Relaxed structures: SiO2

The amount of Mg in SiO2 was varied, by putting it in place of one Si atom in cells of 36 and 12 atoms. In each cell the atoms and the lattice relaxed.

SiO2 (P6322), relaxed in r2SCAN+D3(BJ):
{"group": "P6_322", "cell": {"a": 4.992, "c": 8.56}, "sites": [["O", "2c", "1/3", "2/3", 0.25], ["O", "6g", 0, 0.405, 0], ["Si", "4f", "1/3", "2/3", 0.0631]]}

Mg substituting for Si in SiO2 (P6322), 8.33% Mg, spin-polarized, relaxed in r2SCAN:
{"group": "P3", "cell": {"a": 8.831, "c": 8.711}, "sites": [["Mg", "1b", "1/3", "2/3", 0.0675], ["O", "1a", 0, 0, 0.2506], ["O", "1b", "1/3", "2/3", 0.2832], ["O", "1c", "2/3", "1/3", 0.243], ["O", "3d", 0.0496, 0.1918, 0.4951], ["O", "3d", 0.1437, 0.5235, 0.5335], ["O", "3d", 0.1827, 0.4419, 0.9755], ["O", "3d", 0.1971, 0.0756, 0.0051], ["O", "3d", 0.331, 0.0381, 0.7465], ["O", "3d", 0.4762, 0.1883, 0.4872], ["O", "3d", 0.522, 0.1437, 0.9969], ["Si", "1a", 0, 0, 0.0672], ["Si", "1a", 0, 0, 0.4345], ["Si", "1b", "1/3", "2/3", 0.4658], ["Si", "1c", "2/3", "1/3", 0.0592], ["Si", "1c", "2/3", "1/3", 0.4268], ["Si", "3d", 0.3285, 0.0184, 0.9299], ["Si", "3d", 0.3326, 0.0072, 0.5644]]}

Mg substituting for Si in SiO2 (P6322), 8.33% Mg, spin-polarized, relaxed in PBEsol:
{"group": "P3", "cell": {"a": 8.913, "c": 8.717}, "sites": [["Mg", "1a", 0, 0, 0.9371], ["O", "1a", 0, 0, 0.7189], ["O", "1b", "1/3", "2/3", 0.7558], ["O", "1c", "2/3", "1/3", 0.7513], ["O", "3d", 0.0425, 0.8547, 0.4688], ["O", "3d", 0.1447, 0.6247, 0.5111], ["O", "3d", 0.1867, 0.7072, 0.0026], ["O", "3d", 0.2255, 0.1538, 0.0195], ["O", "3d", 0.3712, 0.368, 0.2529], ["O", "3d", 0.4769, 0.2877, 0.5062], ["O", "3d", 0.5483, 0.4117, 0.9975], ["Si", "1a", 0, 0, 0.5352], ["Si", "1b", "1/3", "2/3", 0.5715], ["Si", "1b", "1/3", "2/3", 0.9406], ["Si", "1c", "2/3", "1/3", 0.5669], ["Si", "1c", "2/3", "1/3", 0.9357], ["Si", "3d", 0.3415, 0.3402, 0.4357], ["Si", "3d", 0.3571, 0.3508, 0.0679]]}

Mg substituting for Si in SiO2 (P6322), 8.33% Mg, spin-polarized, relaxed in r2SCAN+D3(BJ):
{"group": "P3", "cell": {"a": 8.724, "c": 8.715}, "sites": [["Mg", "1a", 0, 0, 0.9298], ["O", "1a", 0, 0, 0.7152], ["O", "1b", "1/3", "2/3", 0.7585], ["O", "1c", "2/3", "1/3", 0.7481], ["O", "3d", 0.0547, 0.861, 0.4646], ["O", "3d", 0.1386, 0.6131, 0.5148], ["O", "3d", 0.1924, 0.7199, 0.0042], ["O", "3d", 0.226, 0.1456, 0.0271], ["O", "3d", 0.3768, 0.3749, 0.2537], ["O", "3d", 0.4707, 0.2755, 0.5038], ["O", "3d", 0.5452, 0.4116, 0.9929], ["Si", "1a", 0, 0, 0.533], ["Si", "1b", "1/3", "2/3", 0.575], ["Si", "1b", "1/3", "2/3", 0.9419], ["Si", "1c", "2/3", "1/3", 0.5645], ["Si", "1c", "2/3", "1/3", 0.9309], ["Si", "3d", 0.3417, 0.3412, 0.4352], ["Si", "3d", 0.3553, 0.3507, 0.0713]]}

Mg substituting for Si in SiO2 (P6322), 25% Mg, spin-polarized, relaxed in r2SCAN:
12
Lattice="5.1906 0 0 -2.5953 4.4952 0 0 0 9.3593" pbc="T T T"
Mg 0 2.997 0.776
O 0 2.997 2.642
Si 0 2.997 4.224
O 1.159 2.019 4.804
O -1.426 2.482 4.804
O 0.267 4.49 4.804
Si 2.595 1.498 5.301
O 2.595 1.498 6.916
Si 2.595 1.498 8.516
O 2.128 0.092 9.136
O 4.047 1.797 9.136
O 1.611 2.606 9.136

Mg substituting for Si in SiO2 (P6322), 25% Mg, spin-polarized, relaxed in PBEsol:
12
Lattice="5.2466 0 0 -2.6233 4.5437 0 0 0 9.3745" pbc="T T T"
Mg 0 3.029 0.766
O 0 3.029 2.642
Si 0 3.029 4.23
O 1.203 2.095 4.811
O -1.411 2.454 4.811
O 0.208 4.538 4.811
Si 2.623 1.515 5.308
O 2.623 1.515 6.928
Si 2.623 1.515 8.54
O 2.191 0.089 9.154
O 4.074 1.853 9.154
O 1.605 2.602 9.154

Mg substituting for Si in SiO2 (P6322), 25% Mg, spin-polarized, relaxed in r2SCAN+D3(BJ):
12
Lattice="5.1013 0 0 -2.5506 4.4178 0 0 0 9.3727" pbc="T T T"
Mg 0 2.945 0.787
O 0 2.945 2.646
Si 0 2.945 4.227
O 1.081 1.885 4.812
O -1.459 2.539 4.812
O 0.378 4.412 4.812
Si 2.551 1.473 5.312
O 2.551 1.473 6.926
Si 2.551 1.473 8.523
O 2.015 0.09 9.146
O 4.016 1.7 9.146
O 1.621 2.628 9.146
